Computed properties of KCuS (P-6m2)

KCuS was modelled from NaCuS (P-6m2) by replacing Na by K.

Method
The geometry is from r2SCAN (VASP, 520 eV cutoff) under symmetry constraints. Single-point runs followed with the hybrid HSE06 (VASP). Values from PBEsol (VASP) follow a separate relaxation.

Computing times, on virtual CPUs of a shared Intel Xeon server
Method | k-points | One run
r2SCAN (VASP) | 9×9×7 | 96 s on 1 CPU
PBEsol (VASP) | 9×9×7 | 22 s on 1 CPU
revTPSS (VASP) | 9×9×7 | 2 min on 1 CPU
HSE06 (VASP) | 5×5×4 | 3.9 min on 1 CPU
r2SCAN0 (VASP) | 5×5×4 | 4 min on 1 CPU
One run is the wall time to compute the 3-atom cell from scratch, at fixed geometry with those k-points, plus any analysis of its bands, orbitals and charges, which differs between methods.

The formation energy's elemental references include the S8 molecule. For the thermal conductivity, force constants were fitted to randomly displaced supercells, with k-meshes of their own, for the phonons' Boltzmann equation with three-phonon, four-phonon and isotope scattering. The crystal is perfect, ordered and at its 0 K volume, and conduction and scattering by electrons are left out. With r2SCAN or PBEsol, half of about 90 measured crystals came within a fifth and nine in ten within a factor of 2, not counting the softest and most anharmonic, for which no value is given. Where no program gave Born charges under r2SCAN, PBEsol's were used, which in eleven tests changed a value by up to 4%.

Structure
The crystal is hexagonal (P-6m2). Its primitive cell in extended XYZ format, in Å:
3
Lattice="3.9558 0 0 -1.9779 3.4258 0 0 0 4.765" pbc="T T T"
K 0 0 0
S 1.978 1.142 2.382
Cu 0 2.284 2.382

Properties
Property | r2SCAN | HSE06 | PBEsol
Band gap (eV) | 0.79 | 1.60 | 0.43
Formation energy (eV/atom) | −0.848 | n/a | −0.719
Volume per atom (Å³) | 21.52 | n/a | 21.08
Mean lattice thermal conductivity at 300 K (W/(m K)) | 4.26 | n/a | 4.49

In r2SCAN the gap is indirect; the valence edge is mainly Cu d and S p; the conduction edge is mainly S s, Cu d and Cu s. r2SCAN0 typically makes a semiconductor's gap 0.7 eV too wide. The hybrid r2SCAN0 in the program VASP disagrees on the band gap, giving 2.50 eV.

Stability
At 0 K, r2SCAN finds no imaginary vibration at the zone centre.